Crystal record: InBSi (P63/mmc)

This crystal was modelled from InBC (P63/mmc; itself made from LiBC by substitution) by replacing C by Si.

Method
Structure relaxed by r2SCAN in our DFT code. Relaxed separately: PBEsol (GPAW) and the machine-learned potential PET-OMAD-S.

Computing times, on virtual CPUs of a shared Intel Xeon (Granite Rapids) server
Method | k-points | One run
r2SCAN (our DFT code) | 14×14×4 | not given
r2SCAN (GPAW) | 14×14×4 | 2.2 min on 4 CPUs
PBEsol (GPAW) | 14×14×4 | 68 s on 2 CPUs
PET-OMAD-S | n/a | under 1 s on 1 CPU
One run is the wall time to compute the 6-atom cell from scratch, at fixed geometry with those k-points, plus any analysis of its bands, orbitals and charges, which differs between methods.

The cell's proportions changed by 30% as it relaxed. A machine-learned potential finds that this structure, once disturbed, distorts and gains at least 87 meV per atom. The density of states is a broadened average over interpolated bands, and can be 20% or more from the value at the Fermi level itself.

Properties
Method | Formation energy (eV/atom) | Volume per atom (Å³) | Bulk modulus (GPa) | Density of states at E_F (states/eV per atom)
r2SCAN | 0.340 | 17.43 | n/a | 0.23
PBEsol | 0.321 | 16.50 | n/a | 0.24
PET-OMAD-S | 0.325 | 17.07 | 70 | n/a

It has no band gap in r2SCAN.

Stability
At 0 K, PET-OMAD-S finds it unstable, with imaginary vibration at the zone centre (down to 47i cm⁻¹). In r2SCAN it is unstable against its elements.

Structure
The crystal is hexagonal (P63/mmc). Its primitive cell in JSON:
{"lattice_angstrom": [[3.4282, 0.0, 0.0], [-1.7141, 2.9689, 0.0], [0.0, 0.0, 10.2744]], "species": ["B", "B", "Si", "Si", "In", "In"], "fractional": [[0.3333, 0.6667, 0.25], [0.6667, 0.3333, 0.75], [0.3333, 0.6667, 0.75], [0.6667, 0.3333, 0.25], [0.0, 0.0, 0.0], [0.0, 0.0, 0.5]]}